Relaxed structures: In2AlAs3

Films of In2AlAs3 with (010) faces were cut to different thicknesses. Each has the bulk's composition, and bare surfaces. Indices refer to the conventional cell of the ordered crystal (Imm2). On the cubic axes of the simpler crystal in which Al and In aren't told apart, (010) is of the type {110}. The in-plane lattice was held at the bulk's, and all atoms relaxed.

The (010) surface of In2AlAs3 (Imm2), 6.3 Å film, relaxed in r2SCAN (VASP):
6
Lattice="4.2111 0.0001 0 -0.0002 5.96 0 0 0 17.1386" pbc="T T F"
As 0 5.838 6.318
In 2.105 1.295 6.868
As 2.105 3.34 8.569
Al 0 4.744 8.569
In 2.105 1.295 10.271
As 0 5.838 10.821

The (010) surface of In2AlAs3 (Imm2), 12.6 Å film, relaxed in r2SCAN (VASP):
12
Lattice="4.2111 0.0001 0 -0.0002 5.96 0 0 0 23.4401" pbc="T T F"
As 0 5.786 6.302
In 2.105 1.17 7.003
Al 0 4.586 8.449
As 2.105 3.244 8.593
As 0 0.009 10.512
In 2.105 1.596 10.699
In 0 4.576 12.741
As 2.105 2.989 12.928
As 0 0.264 14.847
Al 2.105 1.606 14.991
In 0 4.15 16.437
As 2.105 2.806 17.138

The (010) surface of In2AlAs3 (Imm2), 18.9 Å film, relaxed in r2SCAN (VASP):
18
Lattice="4.2111 0.0001 0 -0.0002 5.96 0 0 0 29.7416" pbc="T T F"
As 0 5.751 6.298
In 2.105 1.14 6.983
Al 0 4.559 8.45
As 2.105 3.214 8.572
As 0 5.927 10.525
In 2.105 1.555 10.663
In 0 4.545 12.777
As 2.105 2.972 12.877
As 0 0.214 14.871
Al 2.105 1.549 14.871
As 2.105 2.972 16.864
In 0 4.545 16.965
In 2.105 1.555 19.079
As 0 5.927 19.217
As 2.105 3.214 21.169
Al 0 4.559 21.291
In 2.105 1.14 22.758
As 0 5.751 23.444
